Relaxed structures: MgCdS2

In MgCdS2, every S atom was replaced by Se or Te. Each began in the structure of MgCdS2, and the atoms and the lattice relaxed within its symmetry.

MgCdSe2 (P3m1), held on the lattice of MgCdS2, relaxed in PBEsol (VASP):
{"group": "P3m1", "cell": {"a": 4.076, "c": 6.578}, "sites": [["Cd", "1b", "1/3", "2/3", 0.5053], ["Mg", "1a", 0, 0, 0.9929], ["Se", "1a", 0, 0, 0.3662], ["Se", "1b", "1/3", "2/3", 0.8896]]}
